Relaxed structures: YSc6InN8

A uniaxial stress strained YSc6InN8 along [001]. Positive strain is tensile. Indices refer to the conventional cell of the ordered crystal (C2/m). On the tetragonal axes of the simpler crystal in which Y and In aren't told apart, [001] is of the type <100>. The atoms and the rest of the lattice relaxed, so that the only stress is the imposed one.

YSc6InN8 (C2/m), +0.8% uniaxial strain along [001], relaxed in PBE (VASP):
{"group": "C2/m", "cell": {"a": 10.288, "b": 4.601, "c": 9.233, "beta": 116.67}, "sites": [["In", "2c", 0, 0, 0.5], ["N", "2b", 0, 0.5, 0], ["N", "2d", 0, 0.5, 0.5], ["N", "4i", 0.0017, 0, 0.7495], ["N", "4i", 0.2398, 0.5, 0.372], ["N", "4i", 0.242, 0.5, 0.8685], ["Sc", "4i", 0.0009, 0.5, 0.7474], ["Sc", "4i", 0.2485, 0.5, 0.6219], ["Sc", "4i", 0.2491, 0, 0.8715], ["Y", "2a", 0, 0, 0]]}

YSc6InN8 (C2/m), +1.6% uniaxial strain along [001], relaxed in PBE (VASP):
{"group": "C2/m", "cell": {"a": 10.287, "b": 4.593, "c": 9.306, "beta": 116.9}, "sites": [["In", "2c", 0, 0, 0.5], ["N", "2b", 0, 0.5, 0], ["N", "2d", 0, 0.5, 0.5], ["N", "4i", 0.0015, 0, 0.7499], ["N", "4i", 0.2403, 0.5, 0.3723], ["N", "4i", 0.2419, 0.5, 0.8682], ["Sc", "4i", 0.0009, 0.5, 0.7474], ["Sc", "4i", 0.2486, 0.5, 0.6219], ["Sc", "4i", 0.2489, 0, 0.8713], ["Y", "2a", 0, 0, 0]]}

YSc6InN8 (C2/m), +2.4% uniaxial strain along [001], relaxed in PBE (VASP):
{"group": "C2/m", "cell": {"a": 10.287, "b": 4.585, "c": 9.379, "beta": 117.13}, "sites": [["In", "2c", 0, 0, 0.5], ["N", "2b", 0, 0.5, 0], ["N", "2d", 0, 0.5, 0.5], ["N", "4i", 0.0014, 0, 0.7503], ["N", "4i", 0.2407, 0.5, 0.3726], ["N", "4i", 0.2417, 0.5, 0.8678], ["Sc", "4i", 0.0008, 0.5, 0.7474], ["Sc", "4i", 0.2487, 0, 0.871], ["Sc", "4i", 0.2488, 0.5, 0.622], ["Y", "2a", 0, 0, 0]]}

YSc6InN8 (C2/m), +2.4% uniaxial strain along [001], other dimensions held, relaxed in PBE (VASP):
{"group": "C2/m", "cell": {"a": 10.339, "b": 4.61, "c": 9.379, "beta": 116.99}, "sites": [["In", "2c", 0, 0, 0.5], ["N", "2b", 0, 0.5, 0], ["N", "2d", 0, 0.5, 0.5], ["N", "4i", 0.0018, 0, 0.7502], ["N", "4i", 0.2403, 0.5, 0.3725], ["N", "4i", 0.2418, 0.5, 0.8677], ["Sc", "4i", 0.0011, 0.5, 0.7474], ["Sc", "4i", 0.2487, 0.5, 0.6218], ["Sc", "4i", 0.2488, 0, 0.8709], ["Y", "2a", 0, 0, 0]]}
